W4Ta3 (I4mm)

W4Ta3 was derived from W4Mo3 (I4mm; itself made from W by substitution) by replacing Mo by Ta.

Method
Structure relaxed by PBEsol in the program VASP. Relaxed separately: the machine-learned potential MACE-MPA-0.

Computing times, on virtual CPUs of a shared Intel Xeon server
Method | k-points | One run
PBEsol (VASP) | 15×15×15 | 2.4 min on 8 CPUs
r2SCAN (VASP) | 15×15×15 | 4.2 min on 6 CPUs
MACE-MPA-0 | n/a | under 1 s on 1 CPU
One run is the wall time to compute the 7-atom cell from scratch, at fixed geometry with those k-points, plus any analysis of its bands, orbitals and charges, which differs between methods.

A machine-learned potential finds that this structure, once disturbed, distorts and gains at least 321 meV per atom. The density of states is a broadened average over interpolated bands, and can be 20% or more from the value at the Fermi level itself.

Structure
data_W4Ta3
_symmetry_space_group_name_H-M 'I4mm'
_symmetry_Int_Tables_number 107
_cell_length_a 2.693
_cell_length_b 2.693
_cell_length_c 32.452
_cell_angle_alpha 90
_cell_angle_beta 90
_cell_angle_gamma 90
loop_
_atom_site_label
_atom_site_fract_x
_atom_site_fract_y
_atom_site_fract_z
Ta1 0 0 0.9976
Ta2 0 0 0.5719
Ta3 0 0 0.7162
W1 0 0 0.1441
W2 0 0 0.2874
W3 0 0 0.8567
W4 0 0 0.426

Properties
Method | Formation energy (eV/atom) | Volume per atom (Å³) | Density of states at E_F (states/eV per atom)
PBEsol | 0.291 | 16.81 | 0.75
MACE-MPA-0 | 0.274 | 17.31 | n/a

It has no band gap in PBEsol, and the states at the Fermi level are mainly W d and Ta d. The force field EAM has no result, as it relaxes the parent to another structure.

Stability
At 0 K, MACE-MPA-0 finds it unstable against strain. In PBEsol it is unstable against its elements.